Relaxed structures: Al

The crystal structure of Al was changed from fcc to hcp or bcc. The composition was held, and the atoms and the lattice relaxed within each structure's symmetry.

Al (Fm-3m), relaxed in BEEF-vdW (VASP):
{"group": "Fm-3m", "cell": {"a": 4.022}, "sites": [["Al", "4a", 0, 0, 0]]}
